Relaxed structures from a DFT study of interstitial Ar in ZrO2 (P42/nmc)

They can include metastable forms and reference structures, such as a clean host or a free molecule. Learned potentials proposed many of the starting structures, and made any amorphous part.

A periodic cell (ArO96Zr48, charge +3, atomic moments summing to 0.9 μB), relaxed in r2SCAN:
145
Lattice="0 -7.2017 10.4544 7.2017 -10.8025 0 7.2017 10.8025 0" pbc="T T T"
O 8.172 -2.735 0.242
O 11.64 -2.7 0.235
O 4.536 0.816 0.221
O 8.072 0.864 0.234
O 8.094 4.487 0.24
O 8.051 8.046 0.225
O 4.471 -6.332 0.257
O 4.508 -2.753 0.314
O 0.764 0.811 0.274
O 11.743 0.911 0.265
O 8.126 -6.373 0.354
O 4.363 4.381 0.407
Zr 8.091 -4.511 1.32
Zr 11.676 -4.517 1.293
Zr 0.873 -0.972 1.289
Zr 4.507 -0.938 1.343
Zr 8.095 -0.923 1.3
Zr 11.686 -0.869 1.325
Zr 4.499 2.525 1.331
Zr 8.109 2.649 1.284
Zr 11.674 2.68 1.317
Zr 8.104 6.272 1.31
Zr 8.073 -8.223 1.375
Zr 4.483 -4.568 1.355
O 9.879 -4.535 2.332
O 2.67 -0.913 2.333
O 6.316 -0.909 2.331
O 13.487 -0.917 2.335
O 6.298 6.326 2.335
O 6.252 -8.153 2.379
O 9.912 -8.121 2.412
O 2.685 -4.484 2.37
O 6.296 -4.478 2.374
O 9.886 -0.944 2.378
O 6.294 2.664 2.352
O 9.9 2.721 2.355
O 11.678 -2.753 2.833
O 4.499 0.862 2.822
O 8.139 0.915 2.825
O 8.092 -9.891 2.877
O 4.498 -6.274 2.869
O 8.078 -6.342 2.89
O 0.888 -2.706 2.852
O 8.095 -2.74 2.858
O 11.669 0.866 2.866
O 4.509 4.532 2.869
O 8.099 4.519 2.858
O 4.498 -2.68 2.951
Zr 13.46 -2.763 3.85
Zr 6.346 1.021 3.836
Zr 6.266 -9.842 3.888
Zr 2.691 -6.265 3.947
Zr 6.299 -6.291 3.916
Zr 9.891 -6.296 3.904
Zr 6.314 -2.758 3.938
Zr 2.67 -2.669 3.892
Zr 9.886 -2.702 3.89
Zr 2.687 0.939 3.905
Zr 9.887 0.922 3.932
Zr 6.304 4.537 3.886
O 6.246 -11.713 4.913
O 9.927 -4.487 4.943
O 2.827 -0.846 4.942
O 6.389 -0.828 4.882
O 6.485 2.778 4.914
O 6.32 -8.081 4.955
O 9.85 -8.1 5.008
O 6.295 -4.539 4.977
O 13.491 -4.51 4.96
O 2.811 -4.421 4.989
O 9.91 -0.908 4.984
O 9.899 2.711 4.953
O 4.638 1.077 5.339
O 0.884 -2.718 5.445
O 4.516 -9.895 5.488
O 8.051 -9.9 5.457
O 4.478 -6.312 5.48
O 11.694 -6.32 5.465
O 8.126 -6.247 5.462
O 8.083 -2.696 5.461
O 11.719 -2.697 5.465
O 8.142 0.904 5.474
O 8.206 4.567 5.502
O 4.726 -2.671 5.668
Zr 4.876 -0.7 6.24
Zr 7.777 -11.718 6.306
Zr 4.472 -8.103 6.54
Zr 8.076 -8.016 6.479
Zr 4.502 -4.582 6.546
Zr 8.114 -4.481 6.532
Zr 11.692 -4.498 6.499
Zr 8.191 -0.896 6.505
Zr 11.639 -0.907 6.497
Zr 8.065 2.725 6.5
Zr 11.632 -8.031 6.566
Zr 0.876 -4.507 6.587
Ar 2.88 -1.705 7.293
O 6.252 -7.906 7.519
O 6.247 2.587 7.535
O 6.22 -11.648 7.581
O 9.898 -8.154 7.634
O 2.667 -8.096 7.579
O 9.927 -4.552 7.567
O 2.671 -4.471 7.642
O 6.317 -4.457 7.584
O 13.467 -4.54 7.576
O 6.371 -1.013 7.551
O 9.922 -0.876 7.602
O 8.663 -10.688 7.973
O 4.426 0.649 8.003
O 4.457 -9.833 8.132
O 7.838 -9.502 8.107
O 11.693 -6.358 8.096
O 0.856 -6.338 8.096
O 8.112 -6.292 8.076
O 4.457 -6.246 8.094
O 8.202 -2.735 8.066
O 11.692 -2.721 8.075
O 8.073 0.855 8.085
O 8.019 -13.564 8.17
O 4.5 -2.956 8.712
Zr 2.631 -9.938 9.149
Zr 2.674 -6.42 9.102
Zr 6.292 -6.351 9.135
Zr 9.883 -6.29 9.115
Zr 6.265 0.833 9.108
Zr 6.246 -13.572 9.155
Zr 13.478 -6.339 9.185
Zr 6.48 -2.772 9.173
Zr 9.945 -2.724 9.168
Zr 6.125 -9.987 9.272
Zr 9.997 -9.822 9.332
Zr 2.526 -2.952 9.44
O 9.95 -11.78 10.128
O 13.421 -8.183 10.143
O 6.311 -15.32 10.209
O 6.306 -11.773 10.235
O 2.668 -8.154 10.199
O 6.299 -8.159 10.179
O 6.324 -4.538 10.228
O 9.877 -4.524 10.201
O 6.204 -0.963 10.184
O 9.899 -0.925 10.207
O 9.927 -8.03 10.267
O 2.607 -4.729 10.338

A periodic cell (ArO40Zr20), relaxed in r2SCAN:
61
Lattice="3.6008 7.2017 -5.2272 3.6008 7.2017 5.2272 7.2017 -3.6008 -5.2272" pbc="T T T"
O 9.889 2.482 -8.286
O 8.137 4.443 -7.679
Zr 6.383 4.513 -6.531
Zr 9.876 4.508 -6.541
O 9.559 2.686 -5.787
O 13.583 9.856 -5.639
O 6.247 6.28 -5.451
O 9.998 6.282 -5.501
O 6.314 2.776 -5.442
O 7.838 0.855 -4.956
O 8.086 4.588 -5.024
O 11.848 8.006 -4.966
O 8.089 8.024 -4.916
O 4.429 4.431 -4.824
Zr 8.071 -0.971 -3.98
Zr 8.1 2.801 -3.979
Zr 4.498 6.299 -3.994
Zr 11.687 6.189 -3.948
Zr 8.21 9.74 -3.893
Zr 11.658 9.828 -3.946
Zr 4.577 2.63 -3.825
Zr 8.08 6.262 -3.813
O 9.971 3.232 -3.158
O 6.334 -0.877 -2.881
O 2.705 2.768 -2.946
O 9.921 6.191 -2.909
O 6.313 9.66 -2.873
O 6.394 2.722 -2.82
O 6.246 6.287 -2.848
O 9.899 9.866 -2.778
O 8.063 4.554 -2.371
O 4.401 8.01 -2.449
O 11.585 8.019 -2.44
O 8.238 0.919 -2.325
O 8.12 8.017 -2.31
O 4.588 1.053 -2.249
O 4.515 4.433 -2.151
O 8.138 11.911 -2.158
Zr 2.569 4.454 -1.542
Zr 6.438 0.842 -1.363
Zr 9.945 4.441 -1.434
Zr 6.199 8.03 -1.419
Zr 2.805 0.88 -1.262
Zr 6.323 4.425 -1.219
Zr 9.882 8.113 -1.198
Zr 6.366 11.542 -1.114
O 2.739 2.698 -0.339
O 9.892 6.206 -0.301
O 6.397 2.519 -0.207
O 6.481 6.354 -0.227
O 6.371 9.718 -0.237
O 0.917 0.891 0.194
O 8.166 4.39 0.193
O 4.492 7.982 0.15
O 8.339 8.073 0.375
O 5.208 4.451 0.569
Ar 2.914 4.622 1.166
Zr 8.204 6.183 1.187
Zr 4.793 6.358 1.408
O 6.516 6.367 2.431
O 4.677 8.119 2.828

A periodic cell (ArO40Zr20), relaxed in r2SCAN:
61
Lattice="3.6008 7.2017 -5.2272 3.6008 7.2017 5.2272 7.2017 -3.6008 -5.2272" pbc="T T T"
O 9.863 2.62 -7.991
O 8.05 4.258 -7.452
Zr 9.859 4.575 -6.599
Zr 6.293 4.224 -6.264
O 6.386 6.239 -5.903
O 9.589 6.367 -5.701
O 9.839 2.859 -5.394
O 6.39 2.456 -5.321
O 13.506 9.74 -5.322
O 8.018 8.187 -5.043
O 7.948 4.448 -4.865
O 11.555 8.106 -4.923
O 8.261 0.859 -4.84
O 4.731 4.432 -4.736
Zr 8.104 6.348 -4.075
Zr 8.065 -1.003 -4.03
Zr 4.524 2.612 -3.864
Zr 8.134 2.638 -3.848
Zr 4.425 6.223 -3.786
Zr 11.803 6.397 -3.753
Zr 7.915 9.906 -3.847
Zr 11.7 9.869 -3.793
O 6.329 6.133 -3.073
O 9.853 6.556 -3.07
O 6.272 -1.111 -3.02
O 6.316 2.825 -2.793
O 9.846 9.659 -2.845
O 6.097 9.877 -2.774
O 9.997 2.617 -2.708
O 2.79 2.801 -2.735
O 4.675 0.911 -2.451
O 8.26 4.5 -2.353
O 4.483 7.966 -2.384
O 7.906 8.079 -2.441
O 8.001 0.975 -2.289
O 11.714 8.06 -2.267
O 4.506 4.6 -2.136
O 8.016 11.207 -1.983
Zr 6.429 4.561 -1.464
Zr 9.761 8.03 -1.479
Zr 2.726 0.901 -1.425
Zr 6.212 8.207 -1.277
Zr 6.185 11.643 -1.294
Zr 6.264 1.097 -1.163
Zr 9.91 4.319 -1.148
Zr 2.7 4.518 -1.13
O 6.084 6.328 -0.444
O 9.926 6.287 -0.343
O 2.612 2.617 -0.209
O 6.168 2.888 -0.176
O 6.288 9.933 -0.086
O 8.1 8.115 0.081
O 0.887 0.761 0.225
O 4.324 8.356 0.15
O 8.216 4.492 0.278
O 3.993 4.568 0.575
Zr 8.176 6.444 1.193
Zr 4.34 6.631 1.183
Ar 6.125 4.913 1.698
O 6.274 7.282 1.864
O 4.343 8.287 2.852

A periodic cell (ArO40Zr20, charge +2), relaxed in r2SCAN:
61
Lattice="3.6008 7.2017 -5.2272 3.6008 7.2017 5.2272 7.2017 -3.6008 -5.2272" pbc="T T T"
O 9.867 2.699 -8.132
O 9.92 6.173 -7.947
O 8.05 4.461 -7.58
Zr 9.873 4.438 -6.607
Zr 6.253 4.621 -6.602
Zr 9.834 7.938 -6.307
O 6.265 2.725 -5.602
O 13.59 9.916 -5.583
O 10.087 2.635 -5.528
O 6.205 6.352 -5.501
O 9.996 6.153 -5.309
O 8.135 0.929 -5.099
O 4.503 4.468 -5.061
O 8.047 4.544 -5.051
O 11.796 8.022 -5.001
O 8.159 8.07 -4.945
Zr 7.829 2.736 -4.211
Zr 8.15 -0.873 -3.954
Zr 11.682 9.873 -3.986
Zr 4.451 2.662 -3.943
Zr 4.496 6.286 -3.901
Zr 11.747 6.234 -3.824
Zr 8.116 6.257 -3.811
Zr 8.001 9.843 -3.835
Ar 10.135 3.51 -3.205
O 6.269 2.809 -2.992
O 9.864 9.889 -2.964
O 6.315 6.302 -2.9
O 2.789 2.737 -2.788
O 9.883 6.367 -2.741
O 6.276 9.916 -2.723
O 8.764 1.725 -2.564
O 7.812 0.635 -2.465
O 4.498 4.572 -2.451
O 8.078 8.129 -2.354
O 11.717 8.104 -2.431
O 4.571 0.895 -2.324
O 8.137 4.582 -2.329
O 4.522 7.989 -2.256
Zr 6.313 4.361 -1.466
Zr 2.709 4.471 -1.365
Zr 9.92 8.116 -1.404
Zr 2.752 0.936 -1.289
Zr 6.291 8.068 -1.256
Zr 6.404 11.606 -1.119
Zr 9.901 4.705 -1.013
O 6.566 2.619 -0.394
O 6.427 6.158 -0.324
O 2.683 2.683 -0.12
O 9.925 6.47 -0.071
O 6.339 9.848 -0.141
O 4.65 4.264 0.067
O 8.266 4.535 0.347
O 8.068 8.082 0.281
O 0.759 0.931 0.417
O 4.788 8.013 0.393
Zr 4.882 6.037 0.965
Zr 8.213 6.337 1.393
O 6.337 6.354 2.364
O 4.438 4.639 2.699
O 4.561 8.496 3.162

A periodic cell (ArO40Zr20, charge +4), relaxed in r2SCAN:
61
Lattice="3.6008 7.2017 -5.2272 3.6008 7.2017 5.2272 7.2017 -3.6008 -5.2272" pbc="T T T"
O 10.078 2.731 -7.935
O 8.167 4.318 -7.409
Zr 10.035 4.536 -6.514
Zr 6.549 4.385 -6.231
Zr 13.116 8.3 -6.107
O 6.246 2.627 -5.386
O 9.892 2.689 -5.356
O 9.958 6.269 -5.438
O 6.32 6.246 -5.328
O 8.122 7.937 -5.196
O 13.353 10.088 -5.239
O 8.06 0.84 -4.967
O 4.353 4.551 -5.011
O 8.101 4.425 -4.816
O 11.636 8.162 -4.796
Zr 8.459 9.675 -4.244
Zr 7.831 -0.95 -3.985
Zr 4.451 2.7 -3.871
Zr 11.72 6.242 -3.913
Zr 4.583 6.293 -3.929
Zr 8.112 2.55 -3.829
Zr 8.104 6.271 -3.831
Zr 11.801 10.007 -3.687
O 6.307 2.567 -2.875
O 6.14 -0.992 -2.823
O 2.654 2.715 -2.77
O 9.927 6.306 -2.789
O 9.91 9.839 -2.823
O 9.908 2.506 -2.661
O 6.289 6.264 -2.735
O 4.406 0.884 -2.538
O 8.054 8.087 -2.53
O 4.545 4.409 -2.411
O 4.627 8.337 -2.442
O 8.104 0.646 -2.332
O 8.13 4.465 -2.271
O 11.746 8.204 -2.281
Ar 7.588 10.666 -2.141
Zr 6.168 0.763 -1.444
Zr 9.977 4.476 -1.38
Zr 2.765 4.579 -1.352
Zr 9.902 8.103 -1.37
Zr 2.64 0.764 -1.306
Zr 6.323 4.472 -1.278
Zr 6.308 7.992 -1.241
O 6.317 2.581 -0.384
O 2.729 2.654 -0.381
O 9.821 6.244 -0.206
O 6.209 6.294 -0.166
O 6.135 9.9 -0.187
O 0.911 0.863 0.106
O 8.037 8.118 0.089
O 4.492 4.414 0.242
O 4.488 8.068 0.158
O 7.814 4.503 0.412
O 2.736 2.551 1.086
Zr 8.086 6.356 1.138
Zr 4.337 6.306 1.163
O 6.452 6.378 2.5
O 5.45 5.329 2.661
O 4.489 8.008 2.718

A periodic cell (ArO40Zr20, charge -2, atomic moments summing to 1.5 μB), relaxed in r2SCAN:
61
Lattice="3.6008 7.2017 -5.2272 3.6008 7.2017 5.2272 7.2017 -3.6008 -5.2272" pbc="T T T"
O 9.943 2.766 -8.053
O 8.078 4.447 -7.451
Zr 9.872 4.456 -6.485
O 6.099 6.322 -5.81
O 6.333 2.74 -5.552
O 10.069 6.385 -5.481
O 13.493 9.984 -5.469
O 9.941 2.557 -5.439
O 8.052 8.085 -5.127
O 7.97 0.842 -4.903
O 8.69 4.508 -4.777
O 11.976 8.074 -4.8
Zr 4.436 2.689 -3.996
Ar 6.397 4.629 -3.981
Zr 11.754 6.178 -4.043
Zr 4.445 6.385 -4.007
Zr 8.118 2.626 -3.913
Zr 8.301 6.39 -3.884
Zr 8.054 9.834 -3.931
Zr 8.038 -0.908 -3.843
Zr 11.716 9.856 -3.845
O 6.32 6.942 -3.221
O 6.183 -0.894 -2.883
O 6.283 9.88 -2.896
O 9.862 9.991 -2.93
O 6.231 2.495 -2.784
O 9.857 2.69 -2.784
O 2.662 2.752 -2.838
O 10.068 6.373 -2.82
O 4.312 0.799 -2.486
O 4.422 8.23 -2.362
O 8.225 8.17 -2.418
O 7.961 11.661 -2.443
O 8.049 0.808 -2.288
O 4.542 4.573 -2.347
O 8.125 4.654 -2.227
O 11.732 8.314 -2.232
Zr 6.121 0.843 -1.455
Zr 6.306 8.053 -1.458
Zr 9.761 11.696 -1.516
Zr 2.783 4.493 -1.375
Zr 2.627 0.983 -1.298
Zr 9.921 4.519 -1.325
Zr 9.948 8.113 -1.259
Zr 6.345 4.306 -1.168
Zr 6.228 11.701 -1.232
O 6.429 6.257 -0.516
O 9.812 6.287 -0.256
O 6.254 9.805 -0.295
O 6.418 2.5 -0.201
O 2.704 2.747 -0.233
O 0.865 0.999 0.179
O 4.608 4.419 0.225
O 4.533 7.977 0.188
O 8.129 8.115 0.166
O 7.81 11.695 0.178
O 8.057 4.442 0.339
Zr 8.038 6.317 1.176
Zr 4.372 6.223 1.294
O 6.234 6.043 2.075
O 4.51 8.031 2.765

A periodic cell (ArO40Zr20, charge -2, atomic moments summing to 1.4 μB), relaxed in r2SCAN:
61
Lattice="3.6008 7.2017 -5.2272 3.6008 7.2017 5.2272 7.2017 -3.6008 -5.2272" pbc="T T T"
O 9.763 2.683 -8.041
O 7.849 4.349 -7.759
Zr 9.634 4.491 -6.676
Zr 6.238 4.718 -6.466
Zr 9.943 7.839 -6.345
O 5.928 2.788 -5.884
O 10.08 2.856 -5.417
O 10.114 6.051 -5.37
O 13.372 9.893 -5.448
O 6.167 6.462 -5.342
O 8.008 4.482 -5.11
O 4.44 4.662 -5.016
O 8.232 8.038 -4.999
O 11.66 8.026 -4.828
O 8.832 0.935 -4.647
Ar 6.5 1.098 -4.095
Zr 4.477 2.833 -3.996
Zr 11.637 9.924 -4.046
Zr 8.03 6.261 -3.907
Zr 7.965 9.834 -3.897
Zr 8.171 -0.932 -3.828
Zr 8.384 2.851 -3.827
Zr 4.44 6.332 -3.77
Zr 11.725 6.253 -3.754
O 6.363 3.369 -3.245
O 9.825 9.533 -3.197
O 9.841 6.445 -2.923
O 6.251 -1.033 -2.792
O 2.778 2.807 -2.778
O 6.281 6.268 -2.83
O 10.115 2.81 -2.744
O 6.263 9.878 -2.712
O 8.129 11.655 -2.464
O 4.682 1.175 -2.377
O 8.258 4.586 -2.408
O 7.909 8.045 -2.435
O 4.442 4.62 -2.341
O 8.117 1.011 -2.194
O 4.432 8.029 -2.171
O 11.663 8.027 -2.075
Zr 9.699 8.129 -1.518
Zr 2.937 0.906 -1.393
Zr 6.336 4.441 -1.44
Zr 6.334 11.735 -1.273
Zr 2.687 4.469 -1.215
Zr 9.978 4.532 -1.194
Zr 6.209 8.11 -1.143
O 6.481 2.636 -0.544
O 9.805 6.372 -0.323
O 6.254 6.193 -0.247
O 6.311 10.003 -0.19
O 2.702 2.516 -0.132
O 4.542 4.35 0.185
O 8.092 4.518 0.165
O 7.822 8.104 0.246
O 0.571 0.913 0.504
O 4.869 8.068 0.577
Zr 4.574 6.146 1.209
Zr 8.05 6.271 1.237
O 6.277 6.42 2.437
O 4.568 8.408 3.158

A periodic cell (ArO96Zr48, charge -2, atomic moments summing to 1.5 μB), relaxed in r2SCAN:
145
Lattice="0 -7.2017 10.4544 7.2017 -10.8025 0 7.2017 10.8025 0" pbc="T T T"
O 4.535 -6.311 0.234
O 8.136 -6.309 0.227
O 4.534 -2.708 0.229
O 8.133 -2.698 0.23
O 0.932 0.891 0.23
O 11.736 0.899 0.233
O 4.545 4.502 0.244
O 8.124 4.502 0.244
O 8.139 8.101 0.248
O 11.732 -2.704 0.251
O 4.526 0.898 0.307
O 8.144 0.893 0.306
Zr 8.137 -4.499 1.242
Zr 8.141 -8.112 1.258
Zr 4.497 -4.5 1.254
Zr 11.735 -4.511 1.283
Zr 0.912 -0.903 1.273
Zr 4.515 -0.918 1.296
Zr 8.114 -0.916 1.3
Zr 11.716 -0.902 1.274
Zr 4.524 2.718 1.296
Zr 8.113 2.715 1.295
Zr 11.689 2.693 1.27
Zr 8.109 6.294 1.282
O 6.319 -8.104 2.248
O 6.322 -4.501 2.235
O 9.931 -8.089 2.325
O 2.71 -4.509 2.306
O 9.931 -4.508 2.311
O 2.708 -0.897 2.314
O 6.319 -0.909 2.34
O 9.925 -0.909 2.315
O 13.521 -0.891 2.296
O 6.32 2.662 2.32
O 9.91 2.7 2.328
O 6.322 6.326 2.315
O 8.124 -9.88 2.823
O 4.489 -6.31 2.833
O 8.142 -6.303 2.823
O 4.502 -2.7 2.826
O 8.126 -2.709 2.828
O 11.707 0.905 2.828
O 4.556 4.502 2.845
O 8.087 4.497 2.845
O 0.91 -2.681 2.851
O 11.727 -2.68 2.852
O 4.517 0.875 2.891
O 8.117 0.868 2.888
Zr 6.317 -6.293 3.732
Zr 6.316 -9.876 3.874
Zr 2.705 -6.298 3.932
Zr 9.929 -6.292 3.919
Zr 2.708 -2.661 3.882
Zr 6.314 -2.695 3.872
Zr 9.924 -2.684 3.871
Zr 13.521 -2.671 3.907
Zr 2.712 0.902 3.877
Zr 6.316 0.88 3.927
Zr 9.92 0.883 3.886
Zr 6.321 4.505 3.9
O 6.272 -8.085 4.835
O 6.21 -4.492 4.793
O 6.322 -11.665 4.902
O 10.038 -8.155 4.926
O 13.526 -4.491 4.913
O 2.602 -4.425 4.904
O 10.05 -4.427 4.916
O 2.689 -0.872 4.927
O 6.316 -0.93 4.943
O 9.909 -0.908 4.929
O 9.797 2.634 4.92
O 6.327 2.705 4.925
O 4.507 -9.909 5.426
O 8.097 -9.883 5.419
O 4.467 -2.656 5.431
O 8.112 -2.7 5.417
O 4.085 -6.296 5.52
O 8.521 -6.279 5.477
O 11.752 -6.293 5.472
O 0.865 -2.659 5.474
O 11.791 -2.66 5.477
O 4.584 0.885 5.502
O 8.06 0.87 5.503
O 8.107 4.51 5.473
Zr 8.132 -11.664 6.498
Zr 4.477 -8.149 6.518
Zr 8.196 -8.139 6.522
Zr 11.742 -8.1 6.498
Ar 6.322 -6.263 6.498
Zr 0.929 -4.48 6.484
Zr 11.751 -4.48 6.482
Zr 4.464 -4.426 6.495
Zr 8.217 -4.437 6.538
Zr 4.537 -0.905 6.525
Zr 8.13 -0.93 6.51
Zr 11.734 -0.873 6.508
Zr 8.127 2.693 6.496
O 9.93 -11.671 7.524
O 6.331 -11.648 7.52
O 13.536 -4.462 7.522
O 6.327 -4.041 7.466
O 9.931 -0.868 7.522
O 6.333 2.714 7.537
O 6.331 -8.4 7.594
O 2.694 -8.075 7.584
O 9.969 -8.053 7.586
O 2.688 -4.464 7.572
O 9.992 -4.475 7.585
O 6.335 -0.891 7.557
O 8.123 -13.455 8.07
O 4.476 -9.94 8.087
O 8.193 -9.937 8.085
O 0.918 -6.275 8.073
O 11.755 -6.278 8.076
O 11.746 -2.65 8.079
O 4.465 -2.606 8.106
O 8.208 -2.623 8.1
O 4.54 0.911 8.096
O 8.124 0.913 8.094
O 4.519 -6.255 8.195
O 8.144 -6.23 8.188
Zr 6.339 -13.508 9.107
Zr 2.713 -9.904 9.12
Zr 6.336 -9.901 9.089
Zr 9.952 -9.906 9.127
Zr 2.714 -6.305 9.123
Zr 9.955 -6.308 9.126
Zr 13.539 -6.306 9.103
Zr 2.701 -2.705 9.118
Zr 6.331 -2.704 9.088
Zr 9.968 -2.703 9.129
Zr 6.335 0.893 9.122
Zr 6.33 -6.335 9.262
O 6.349 -15.308 10.122
O 6.346 -11.728 10.122
O 13.538 -8.102 10.149
O 9.929 -11.703 10.16
O 2.748 -8.104 10.17
O 6.328 -8.131 10.222
O 9.943 -8.105 10.173
O 2.73 -4.498 10.175
O 6.339 -4.494 10.161
O 9.937 -4.497 10.182
O 6.334 -0.877 10.165
O 9.944 -0.901 10.157

A periodic cell (ArO40Zr20, charge -1, atomic moments summing to 0.7 μB), relaxed in r2SCAN:
61
Lattice="3.6008 7.2017 -5.2272 3.6008 7.2017 5.2272 7.2017 -3.6008 -5.2272" pbc="T T T"
Ar 9.751 4.698 -8.965
O 9.887 2.416 -8.067
O 8.052 4.116 -7.219
Zr 6.202 4.459 -6.525
Zr 9.906 4.325 -6.297
O 9.942 6.285 -5.738
O 13.379 10.048 -5.475
O 9.973 2.543 -5.375
O 6.321 2.747 -5.334
O 6.372 6.15 -5.336
O 8.103 0.908 -5.088
O 4.402 4.516 -4.962
O 8.091 8.006 -4.971
O 11.63 8.176 -5.03
O 8.344 4.453 -4.716
Zr 8.183 -0.809 -3.965
Zr 11.737 6.357 -4.033
Zr 8.09 9.853 -4.016
Zr 8.163 2.616 -3.889
Zr 4.612 2.803 -3.773
Zr 4.512 6.283 -3.817
Zr 8.062 6.254 -3.791
Zr 11.555 9.905 -3.833
O 6.286 -0.163 -3.183
O 2.691 2.97 -3.042
O 9.956 6.167 -3.024
O 6.338 9.729 -2.971
O 6.415 2.763 -2.77
O 9.958 2.854 -2.828
O 6.274 6.289 -2.763
O 9.739 9.884 -2.766
O 8.27 0.946 -2.427
O 4.394 1.095 -2.365
O 8.116 7.972 -2.359
O 11.561 8.088 -2.402
O 4.564 4.459 -2.289
O 4.459 8.049 -2.259
O 8.029 11.77 -2.334
O 8.129 4.631 -2.11
Zr 10.073 4.578 -1.466
Zr 6.352 0.905 -1.386
Zr 2.633 4.446 -1.421
Zr 6.286 8.184 -1.362
Zr 9.852 8.19 -1.267
Zr 2.744 0.742 -1.153
Zr 6.291 11.868 -1.199
Zr 6.33 4.541 -1.137
O 9.739 6.338 -0.423
O 6.054 9.97 -0.417
O 2.759 2.686 -0.333
O 6.21 2.644 -0.223
O 6.226 6.471 -0.176
O 1.071 0.876 0.219
O 7.993 8.327 0.183
O 4.58 4.496 0.327
O 4.37 8.082 0.341
O 7.501 4.577 0.603
Zr 7.979 6.591 1.236
Zr 4.563 6.274 1.348
O 6.371 6.253 2.527
O 4.689 8.16 2.844

A periodic cell (ArO40Zr20, charge +4), relaxed in HSE06:
61
Lattice="3.6008 7.2017 -5.2272 3.6008 7.2017 5.2272 7.2017 -3.6008 -5.2272" pbc="T T T"
O 8.762 3.721 -7.737
O 7.83 4.793 -7.724
Zr 6.204 4.317 -6.432
Zr 10.048 4.584 -6.313
O 6.358 6.314 -5.636
O 6.368 2.587 -5.419
O 9.923 2.674 -5.4
O 13.693 9.936 -5.428
O 9.99 6.349 -5.337
O 8.15 4.501 -5.054
O 8.135 8.042 -5.044
O 4.679 4.472 -4.932
O 11.798 8.105 -4.94
O 8.092 0.837 -4.786
Zr 4.894 6.476 -4.3
Zr 11.429 9.853 -4.09
Zr 4.571 2.584 -3.998
Zr 8.13 2.767 -3.851
Zr 8.214 6.246 -3.922
Zr 8.041 -0.977 -3.773
Zr 11.803 6.342 -3.809
Zr 7.999 9.712 -3.821
Ar 3.122 5.432 -2.99
O 6.332 6.036 -2.95
O 6.258 3.007 -2.866
O 9.968 2.691 -2.796
O 9.939 6.366 -2.811
O 9.844 9.811 -2.795
O 6.321 -0.966 -2.713
O 2.844 2.754 -2.73
O 6.236 9.893 -2.709
O 4.658 0.946 -2.498
O 8.303 4.499 -2.461
O 4.504 7.928 -2.452
O 8.01 8.029 -2.437
O 8.13 11.707 -2.352
O 8.078 1.025 -2.277
O 11.694 8.029 -2.258
Zr 2.853 0.959 -1.457
Zr 6.313 0.854 -1.275
Zr 6.6 4.527 -1.335
Zr 10.021 4.499 -1.285
Zr 9.819 8.013 -1.343
Zr 6.31 11.75 -1.297
Zr 6.268 8.143 -1.241
O 4.51 4.454 -1.005
Zr 2.401 4.338 -0.886
O 6.374 6.31 -0.284
O 6.319 2.674 -0.227
O 9.873 6.283 -0.17
O 6.351 9.925 -0.146
O 2.789 2.608 -0.039
O 0.983 1.041 0.107
O 8.123 4.46 0.143
O 8.108 8.11 0.122
O 4.537 8.139 0.214
O 4.552 4.465 0.422
Zr 8.117 6.334 1.208
Zr 4.529 6.401 1.385
O 6.343 6.571 2.259
O 4.551 8.187 2.797

A periodic cell (ArO40Zr20, charge +3, net moment 1 μB), relaxed in HSE06:
61
Lattice="3.6008 7.2017 -5.2272 3.6008 7.2017 5.2272 7.2017 -3.6008 -5.2272" pbc="T T T"
O 8.674 3.776 -7.682
O 7.762 4.862 -7.685
Zr 6.204 4.319 -6.351
Zr 10.076 4.598 -6.332
O 6.343 6.327 -5.606
O 9.977 2.7 -5.486
O 13.726 9.916 -5.504
O 6.386 2.565 -5.385
O 10.007 6.35 -5.353
O 8.162 4.5 -5.031
O 8.175 8.04 -5.002
O 11.744 8.143 -4.934
O 8.199 0.838 -4.805
O 4.77 4.472 -4.756
Zr 4.903 6.486 -4.212
Zr 11.378 9.895 -4.065
Zr 4.588 2.592 -3.895
Zr 8.157 2.739 -3.878
Zr 8.235 6.263 -3.915
Zr 8.051 -0.941 -3.798
Zr 11.787 6.351 -3.81
Zr 8.014 9.748 -3.849
Ar 2.918 5.513 -3.118
O 9.96 2.667 -2.859
O 6.397 6.105 -2.933
O 2.809 2.719 -2.759
O 6.356 2.828 -2.825
O 9.939 6.352 -2.811
O 9.841 9.839 -2.767
O 6.312 -0.971 -2.743
O 6.25 9.86 -2.732
O 4.628 0.93 -2.441
O 8.278 4.48 -2.434
O 4.506 7.909 -2.444
O 8.056 8.048 -2.388
O 8.091 0.927 -2.287
O 11.707 7.99 -2.216
O 8.131 11.711 -2.215
O 4.546 4.375 -1.605
Zr 2.785 0.926 -1.461
Zr 6.313 0.891 -1.272
Zr 6.547 4.535 -1.34
Zr 10.009 4.495 -1.291
Zr 9.867 8.022 -1.327
Zr 6.283 11.738 -1.305
Zr 6.308 8.167 -1.233
Zr 2.593 4.318 -0.921
O 6.344 6.301 -0.293
O 6.272 2.707 -0.2
O 9.874 6.301 -0.17
O 6.359 9.97 -0.153
O 2.789 2.557 -0.073
O 0.957 1.025 0.132
O 8.118 4.469 0.178
O 8.077 8.132 0.179
O 4.564 8.155 0.218
O 4.422 4.452 0.497
Zr 8.112 6.345 1.223
Zr 4.528 6.352 1.315
O 6.315 6.602 2.227
O 4.519 8.189 2.806
